Relaxed structures: SiGe

One point defect at a time was put into SiGe: Si vacancy (site 2 of 4); Si vacancy (site 3 of 4); Ge vacancy (site 4 of 4). The perfect cell has 24 atoms. Its lattice was held, and the atoms relaxed.

A neutral Si vacancy (site 3 of 4) in SiGe (Pmm2), 24-atom cell, relaxed in LDA (GPAW):
23
Lattice="-3.9067 0 -5.4947 3.9067 0 -5.4947 0 -11.7085 0" pbc="T T T"
Si 0 -0.303 -8.402
Si 0 -7.843 -8.192
Si 0 -2.551 -7.357
Si 0 -9.957 -7.026
Ge 0 -5.623 -6.924
Ge -1.854 -2.096 -5.683
Ge 1.854 -2.096 -5.683
Ge -1.944 -9.884 -5.583
Ge 1.944 -9.884 -5.583
Ge -1.981 -5.792 -5.408
Ge 1.981 -5.792 -5.408
Si -1.915 -0.155 -4.232
Si 1.915 -0.155 -4.232
Ge -1.955 -7.884 -4.139
Ge 1.955 -7.884 -4.139
Ge -2.133 -3.815 -3.92
Ge 2.133 -3.815 -3.92
Si 0 -3.903 -2.773
Si 0 -0.102 -2.843
Si 0 -7.885 -2.737
Si 0 -9.872 -1.482
Ge 0 -5.876 -1.4
Si 0 -1.998 -1.426

A neutral Ge vacancy (site 4 of 4) in SiGe (Pmm2), 24-atom cell, relaxed in LDA (GPAW):
{"group": "Amm2", "cell": {"a": 11.709, "b": 7.813, "c": 10.989}, "sites": [["Ge", "2b", 0.5, 0, 0.7472], ["Ge", "4c", 0.1655, 0, 0.7517], ["Ge", "4c", 0.1776, 0, 0.2534], ["Ge", "4c", 0.3322, 0, 0.6182], ["Ge", "4c", 0.3674, 0, 0.1334], ["Ge", "4e", 0.5, 0.2263, 0.358], ["Si", "2a", 0, 0, 0.13], ["Si", "2a", 0, 0, 0.6249], ["Si", "4d", 0, 0.2487, 0.0034], ["Si", "8f", 0.1682, 0.2468, 0.8821], ["Si", "8f", 0.3395, 0.2474, 0.9963]]}
